Relaxed structures: Mg2SnZnO4

In Mg2SnZnO4, every Sn atom was replaced by Cu, Ge or Cd. Each began in the structure of Mg2SnZnO4, and the atoms and the lattice relaxed within its symmetry.

Mg2SnZnO4 (Pmm2), relaxed in rVV10 (our DFT code):
{"group": "Pmm2", "cell": {"a": 4.174, "b": 6.971, "c": 3.42}, "sites": [["Mg", "2g", 0, 0.2107, 0.1987], ["O", "1a", 0, 0, 0.6514], ["O", "1b", 0, 0.5, 0.1266], ["O", "2h", 0.5, 0.2031, 0.1468], ["Sn", "1d", 0.5, 0.5, 0.8467], ["Zn", "1c", 0.5, 0, 0.6844]]}

Mg2SnZnO4 (Pmm2), relaxed in r2SCAN+rVV10 (our DFT code):
{"group": "Pmm2", "cell": {"a": 4.156, "b": 6.838, "c": 3.309}, "sites": [["Mg", "2g", 0, 0.2087, 0.1915], ["O", "1a", 0, 0, 0.6623], ["O", "1b", 0, 0.5, 0.1181], ["O", "2h", 0.5, 0.2009, 0.1479], ["Sn", "1d", 0.5, 0.5, 0.8701], ["Zn", "1c", 0.5, 0, 0.6706]]}

Mg2SnZnO4 (Pmm2), relaxed in vdW-DF-cx (SIESTA):
{"group": "Pmm2", "cell": {"a": 4.229, "b": 6.911, "c": 3.305}, "sites": [["Mg", "2g", 0, 0.209, 0.1961], ["O", "1a", 0, 0, 0.6759], ["O", "1b", 0, 0.5, 0.1039], ["O", "2h", 0.5, 0.2019, 0.1609], ["Sn", "1d", 0.5, 0.5, 0.8226], ["Zn", "1c", 0.5, 0, 0.6838]]}

Mg2CuZnO4 (Pmm2), unstable to distortion according to a learned potential, relaxed in r2SCAN+rVV10 (our DFT code):
{"group": "Pmm2", "cell": {"a": 4.08, "b": 6.629, "c": 3.174}, "sites": [["Cu", "1d", 0.5, 0.5, 0.1012], ["Mg", "2g", 0, 0.2134, 0.141], ["O", "1a", 0, 0, 0.6365], ["O", "1b", 0, 0.5, 0.0742], ["O", "2h", 0.5, 0.2123, 0.1342], ["Zn", "1c", 0.5, 0, 0.6378]]}

Mg2GeZnO4 (Pmm2), unstable to distortion according to a learned potential, relaxed in r2SCAN+rVV10 (our DFT code):
{"group": "Pmm2", "cell": {"a": 4.157, "b": 6.543, "c": 3.237}, "sites": [["Ge", "1d", 0.5, 0.5, 0.8775], ["Mg", "2g", 0, 0.2177, 0.2064], ["O", "1a", 0, 0, 0.6794], ["O", "1b", 0, 0.5, 0.0213], ["O", "2h", 0.5, 0.2147, 0.1616], ["Zn", "1c", 0.5, 0, 0.6859]]}

Mg2CdZnO4 (Pmmm), relaxed in r2SCAN+rVV10 (our DFT code):
{"group": "Pmmm", "cell": {"a": 3.062, "b": 4.401, "c": 6.19}, "sites": [["Cd", "1h", 0.5, 0.5, 0.5], ["Mg", "2q", 0, 0, 0.2389], ["O", "1b", 0.5, 0, 0], ["O", "1d", 0.5, 0, 0.5], ["O", "2r", 0, 0.5, 0.2265], ["Zn", "1f", 0.5, 0.5, 0]]}

Mg2CdZnO4 (Pmmm), relaxed in vdW-DF-cx (SIESTA):
{"group": "Pmmm", "cell": {"a": 3.098, "b": 4.445, "c": 6.251}, "sites": [["Cd", "1h", 0.5, 0.5, 0.5], ["Mg", "2q", 0, 0, 0.2396], ["O", "1b", 0.5, 0, 0], ["O", "1d", 0.5, 0, 0.5], ["O", "2r", 0, 0.5, 0.2269], ["Zn", "1f", 0.5, 0.5, 0]]}

Mg2GeZnO4 (Pmm2), held on the lattice of Mg2SnZnO4, relaxed in rVV10 (our DFT code):
{"group": "Pmm2", "cell": {"a": 4.174, "b": 6.971, "c": 3.42}, "sites": [["Ge", "1d", 0.5, 0.5, 0.8889], ["Mg", "2g", 0, 0.2167, 0.1984], ["O", "1a", 0, 0, 0.6426], ["O", "1b", 0, 0.5, 0.0905], ["O", "2h", 0.5, 0.2132, 0.143], ["Zn", "1c", 0.5, 0, 0.6953]]}

Mg2GeZnO4 (Pmm2), held on the lattice of Mg2SnZnO4, relaxed in r2SCAN+rVV10 (our DFT code):
{"group": "Pmm2", "cell": {"a": 4.156, "b": 6.837, "c": 3.309}, "sites": [["Ge", "1d", 0.5, 0.5, 0.9065], ["Mg", "2g", 0, 0.2144, 0.1887], ["O", "1a", 0, 0, 0.6586], ["O", "1b", 0, 0.5, 0.0827], ["O", "2h", 0.5, 0.2112, 0.1479], ["Zn", "1c", 0.5, 0, 0.679]]}
